Orthorhombic OsCu5 from first principles

OsCu5 was derived from FePt5 (Cmmm) by replacing Fe by Os, then replacing Pt by Cu.

r2SCAN: meta-GGA DFT, gave the structure
PBEsol: plane-wave DFT, relaxed for itself
MACE-MPA-0: machine-learned potential, relaxed for itself
HSE06: hybrid DFT, relaxed for itself

Computing times, on virtual CPUs of a shared AMD EPYC server
Method | k-points | One run
r2SCAN | 9×9×9 | 64 s on 1 CPU
PBEsol | 9×9×9 | 44 s on 1 CPU
r2SCAN+rVV10 | 9×9×9 | 48 s on 1 CPU
HSE06 | 7×7×7 | 82 s on 4 CPUs
MACE-MPA-0 | n/a | under 1 s on 1 CPU
One run is the wall time to compute the 6-atom cell from scratch, at fixed geometry with those k-points, plus any analysis of its bands, orbitals and charges, which differs between methods.

HSE06 tends to make a metal's bands too wide and its moments too large, so a GGA is often nearer to measurement. The density of states is a broadened average over interpolated bands, and can be 20% or more from the value at the Fermi level itself.

The crystal is orthorhombic (Cmmm). Its primitive cell in fractional coordinates:
a, b, c = 5.628, 5.628, 3.646 Å; α, β, γ = 90°, 90°, 141.55°
Os 0 0 0
Cu 0.5 0.5 0.5
Cu 0.6697 0.3303 0
Cu 0.3303 0.6697 0
Cu 0.8311 0.1689 0.5
Cu 0.1689 0.8311 0.5

Property | r2SCAN | PBEsol | MACE-MPA-0 | HSE06
Formation energy (eV/atom) | 0.281 | 0.283 | 0.279 | 0.344
Volume per atom (Å³) | 11.97 | 11.84 | 12.44 | 12.29
Bulk modulus (GPa) | n/a | 202 | 165 | 165
Density of states at E_F (states/eV per atom) | 0.66 | 0.71 | n/a | n/a
Shear modulus (GPa) | n/a | 62 | 55 | 56
Debye temperature from elasticity (K) | n/a | 335 | 317 | 322
Highest phonon at Γ (cm⁻¹) | 245 | 250 | 226 | 235

It has no band gap in r2SCAN, and the states at the Fermi level are mainly Os d and Cu d.

At 0 K, r2SCAN finds no imaginary vibration at the zone centre. In r2SCAN it is unstable against its elements.